Relaxed structures: PtCu3Zn4

In PtCu3Zn4, one Zn atom in 16 (site 2 of 2) was replaced by Al or Ga. All runs used one cell of 32 atoms, in which the atoms and the lattice relaxed.

PtCu3Zn4 (Pmma), relaxed in r2SCAN:
{"group": "Pmma", "cell": {"a": 8.608, "b": 5.41, "c": 4.461}, "sites": [["Cu", "2b", 0, 0.5, 0], ["Cu", "2e", 0.25, 0, 0.3746], ["Cu", "2f", 0.25, 0.5, 0.3679], ["Pt", "2a", 0, 0, 0], ["Zn", "4h", 0, 0.2553, 0.5], ["Zn", "4k", 0.25, 0.2558, 0.8746]]}

PtCu3Zn4 (Pmma), relaxed in HSE03:
{"group": "Pmma", "cell": {"a": 8.719, "b": 5.528, "c": 4.48}, "sites": [["Cu", "2b", 0, 0.5, 0], ["Cu", "2e", 0.25, 0, 0.383], ["Cu", "2f", 0.25, 0.5, 0.3836], ["Pt", "2a", 0, 0, 0], ["Zn", "4h", 0, 0.2529, 0.5], ["Zn", "4k", 0.25, 0.2533, 0.8895]]}

PtCu3Zn4 (Pmma), relaxed in HSE06:
{"group": "Pmma", "cell": {"a": 8.711, "b": 5.528, "c": 4.473}, "sites": [["Cu", "2b", 0, 0.5, 0], ["Cu", "2e", 0.25, 0, 0.3841], ["Cu", "2f", 0.25, 0.5, 0.3848], ["Pt", "2a", 0, 0, 0], ["Zn", "4h", 0, 0.2529, 0.5], ["Zn", "4k", 0.25, 0.2532, 0.8907]]}

Al substituting for Zn (site 2 of 2) in PtCu3Zn4 (Pmma), 1 in 16, relaxed in r2SCAN:
32
Lattice="0 5.4697 4.4416 0 -5.4673 4.4387 8.5726 0 0" pbc="T T T"
Cu 6.429 0.013 1.708
Zn 0.005 -1.394 2.216
Zn 4.282 -1.394 2.216
Zn 0.015 1.405 2.197
Zn 4.271 1.405 2.197
Cu 2.143 -2.733 2.775
Cu 2.143 0.006 2.759
Cu 2.143 2.745 2.778
Zn 6.429 -4.065 3.918
Zn 6.429 -1.438 3.931
Zn 6.429 4.062 3.925
Al 6.429 1.353 3.962
Cu 0.006 -2.728 4.433
Cu 4.28 -2.728 4.433
Pt 4.317 0.026 4.423
Pt 8.542 0.026 4.423
Cu 0.003 2.743 4.433
Cu 4.283 2.743 4.433
Zn 2.143 -4.068 4.962
Zn 2.143 -1.392 4.963
Zn 2.143 1.398 4.97
Zn 2.143 4.075 4.973
Cu 6.429 -2.767 6.137
Cu 6.429 2.752 6.106
Cu 6.429 -0.024 6.169
Zn -0.001 -1.392 6.644
Zn 4.287 -1.392 6.644
Zn 4.287 1.404 6.66
Zn 8.572 1.404 6.66
Cu 2.143 -0.002 7.18
Pt 4.288 -0.001 8.868
Pt 8.571 -0.001 8.868

Al substituting for Zn (site 2 of 2) in PtCu3Zn4 (Pmma), 1 in 16, relaxed in PBEsol:
32
Lattice="0 5.4168 4.4434 0 -5.414 4.44 8.5459 0 0" pbc="T T T"
Cu 6.409 0.015 1.677
Zn 0.004 -1.378 2.217
Zn 4.269 -1.378 2.217
Zn 0.019 1.389 2.199
Zn 4.254 1.389 2.199
Cu 2.136 -2.706 2.807
Cu 2.136 0.004 2.786
Cu 2.136 2.719 2.811
Zn 6.409 -4.028 3.885
Zn 6.409 -1.424 3.9
Al 6.409 1.341 3.931
Zn 6.409 4.026 3.895
Cu 0.005 -2.701 4.436
Cu 4.268 -2.701 4.436
Pt 4.301 0.024 4.426
Pt 8.518 0.024 4.426
Cu 0.004 2.717 4.437
Cu 4.269 2.717 4.437
Zn 2.136 -4.029 4.993
Zn 2.136 -1.378 4.996
Zn 2.136 1.384 5.002
Zn 2.136 4.037 5.005
Cu 6.409 -2.74 6.104
Cu 6.409 -0.027 6.141
Cu 6.409 2.728 6.076
Zn 4.274 -1.379 6.649
Zn 8.545 -1.379 6.649
Zn 4.275 1.39 6.662
Zn 8.544 1.39 6.662
Cu 2.136 -0.001 7.21
Pt 0 0.001 8.872
Pt 4.273 0.001 8.872

Ga substituting for Zn (site 2 of 2) in PtCu3Zn4 (Pmma), 1 in 16, relaxed in r2SCAN:
32
Lattice="0 5.46 4.4461 0 -5.4602 4.4464 8.5797 0 0" pbc="T T T"
Cu 6.435 0.011 1.704
Zn 0.001 -1.398 2.223
Zn 4.289 -1.398 2.223
Zn 0.026 1.401 2.201
Zn 4.264 1.401 2.201
Cu 2.145 -2.73 2.785
Cu 2.145 -0.004 2.762
Cu 2.145 2.738 2.79
Zn 6.435 -4.065 3.913
Zn 6.435 -1.436 3.92
Ga 6.435 1.393 3.931
Zn 6.435 4.073 3.917
Cu 0.006 -2.726 4.446
Cu 4.284 -2.726 4.446
Pt 4.312 0.016 4.433
Pt 8.558 0.016 4.433
Cu 0.012 2.736 4.445
Cu 4.277 2.736 4.445
Pt 4.291 5.455 4.445
Pt 8.579 5.455 4.445
Zn 2.145 -4.061 4.971
Zn 2.145 -1.385 4.976
Zn 2.145 1.388 4.984
Zn 2.145 4.065 4.989
Cu 6.435 -2.749 6.117
Cu 6.435 2.735 6.103
Cu 6.435 -0.019 6.157
Zn 0.001 -1.39 6.659
Zn 4.289 -1.39 6.659
Zn 0.007 1.393 6.677
Zn 4.283 1.393 6.677
Cu 2.145 -0.008 7.205

Ga substituting for Zn (site 2 of 2) in PtCu3Zn4 (Pmma), 1 in 16, relaxed in PBEsol:
32
Lattice="0 5.4117 4.4444 0 -5.412 4.4449 8.5542 0 0" pbc="T T T"
Cu 6.416 0.011 1.677
Zn 0 -1.384 2.222
Zn 4.277 -1.384 2.222
Zn 0.027 1.387 2.202
Zn 4.25 1.387 2.202
Cu 2.139 -2.706 2.812
Cu 2.139 -0.005 2.786
Cu 2.139 2.715 2.816
Zn 6.416 -4.031 3.883
Zn 6.416 -1.422 3.89
Ga 6.416 1.378 3.903
Zn 6.416 4.039 3.888
Cu 0.005 -2.702 4.445
Cu 4.272 -2.702 4.445
Pt 4.296 0.013 4.433
Pt 8.535 0.013 4.433
Cu 0.011 2.712 4.444
Cu 4.266 2.712 4.444
Pt 0 5.408 4.443
Pt 4.277 5.408 4.443
Zn 2.139 -4.026 4.996
Zn 2.139 -1.374 5.002
Zn 2.139 1.376 5.008
Zn 2.139 4.03 5.014
Cu 6.416 -2.726 6.085
Cu 6.416 -0.021 6.129
Cu 6.416 2.712 6.072
Zn 0.001 -1.378 6.659
Zn 4.276 -1.378 6.659
Zn 0.005 1.38 6.673
Zn 4.273 1.38 6.673
Cu 2.139 -0.006 7.227

Ga substituting for Zn (site 2 of 2) in PtCu3Zn4 (Pmma), 1 in 16, relaxed in HSE03:
32
Lattice="0 5.6277 4.4353 0 -5.6279 4.4356 8.6654 0 0" pbc="T T T"
Cu 6.499 0.009 1.793
Zn 0.002 -1.429 2.219
Zn 4.331 -1.429 2.219
Zn 0.022 1.434 2.188
Zn 4.31 1.434 2.188
Cu 2.166 -2.811 2.663
Cu 2.166 0.002 2.668
Cu 2.166 2.822 2.667
Zn 6.499 -4.199 4.023
Zn 6.499 -1.472 4.032
Ga 6.499 1.426 4.036
Zn 6.499 4.206 4.023
Cu 0.009 -2.81 4.432
Cu 4.324 -2.81 4.432
Pt 4.364 0.025 4.419
Pt 8.634 0.025 4.419
Cu 0.009 2.818 4.43
Cu 4.323 2.818 4.43
Pt 4.335 5.615 4.432
Pt 8.663 5.615 4.432
Zn 2.166 -4.199 4.846
Zn 2.166 -1.411 4.849
Zn 2.166 1.417 4.862
Zn 2.166 4.201 4.868
Cu 6.499 -2.836 6.229
Cu 6.499 -0.011 6.227
Cu 6.499 2.814 6.206
Zn 0 -1.423 6.635
Zn 4.333 -1.423 6.635
Zn 0.011 1.424 6.664
Zn 4.321 1.424 6.664
Cu 2.166 -0.015 7.104

Ga substituting for Zn (site 2 of 2) in PtCu3Zn4 (Pmma), 1 in 16, relaxed in HSE06:
32
Lattice="0 5.6347 4.4261 0 -5.6333 4.4244 8.6549 0 0" pbc="T T T"
Cu 6.491 0.009 1.803
Zn 0.002 -1.431 2.213
Zn 4.325 -1.431 2.213
Zn 0.022 1.436 2.182
Zn 4.305 1.436 2.182
Cu 2.164 -2.814 2.644
Cu 2.164 0.001 2.648
Cu 2.164 2.825 2.65
Zn 6.491 -4.202 4.027
Zn 6.491 -1.472 4.037
Ga 6.491 1.429 4.04
Zn 6.491 4.212 4.028
Cu 0.009 -2.812 4.42
Cu 4.318 -2.812 4.42
Pt 4.359 0.027 4.407
Pt 8.624 0.027 4.407
Cu 0.009 2.822 4.42
Cu 4.319 2.822 4.42
Pt 4.33 5.622 4.422
Pt 8.652 5.622 4.422
Zn 2.164 -4.203 4.822
Zn 2.164 -1.412 4.826
Zn 2.164 1.418 4.84
Zn 2.164 4.206 4.846
Cu 6.491 -2.838 6.228
Cu 6.491 -0.008 6.226
Cu 6.491 2.818 6.206
Zn 0 -1.423 6.619
Zn 4.327 -1.423 6.619
Zn 0.012 1.427 6.649
Zn 4.316 1.427 6.649
Cu 2.164 -0.016 7.075
